Trigonal ZnSiO3 from first principles

ZnSiO3 was derived from ZnSnO3 (Cm; itself made from Ga2O3 by substitution) by relaxing it anew from a structure of space group R3c, then replacing Sn by Si.

How was it computed?
We optimised the atoms and lattice with plane-wave PBEsol in VASP, keeping the symmetry. We then ran the hybrid HSE06@PBE (GPAW) on the result. For comparison we relaxed it with the machine-learned potential PET-OMat-S.

Computing times, on virtual CPUs of a shared server
Method | k-points | One run
PBEsol (VASP) | 7×7×7 | not given
HSE06@PBE (GPAW) | 4×4×4 | 7.3 min on 2 CPUs
PET-OMat-S | n/a | under 1 s on 1 CPU
One run is the wall time to compute the 10-atom cell from scratch, at fixed geometry with those k-points, plus any analysis of its bands, orbitals and charges, which differs between methods.

What does the calculation predict?
Property | Method and value
Band gap (eV) | PBEsol gives 3.67, HSE06@PBE gives 5.75
Formation energy (eV/atom) | PBEsol gives −2.181
Volume per atom (Å³) | PBEsol gives 8.44, PET-OMat-S gives 8.69
Bulk modulus (GPa) | PET-OMat-S gives 230
Harmonic-mean electron mass (m_e) | PBEsol gives 0.320
Harmonic-mean hole mass (m_e) | PBEsol gives 2.00

In PBEsol the gap is direct; the valence edge is mainly O p; the conduction edge is mainly O s and Zn s.

What is known of its stability?
At 0 K, PET-OMat-S finds no imaginary vibration in a supercell of 80 atoms.

Where are the atoms?
{"space_group": "R3c (No. 161, hexagonal axes)", "abc_angstrom": [4.858, 4.858, 12.386], "angles": [90, 90, 120], "sites": [["O", "18b", 0.0642, 0.3295, 0.0884], ["Zn", "6a", 0, 0, 0.2356], ["Si", "6a", 0, 0, 0.0006]]}

Zn has 3 O at 1.96 Å; Si has 6 O at 1.79 to 1.83 Å.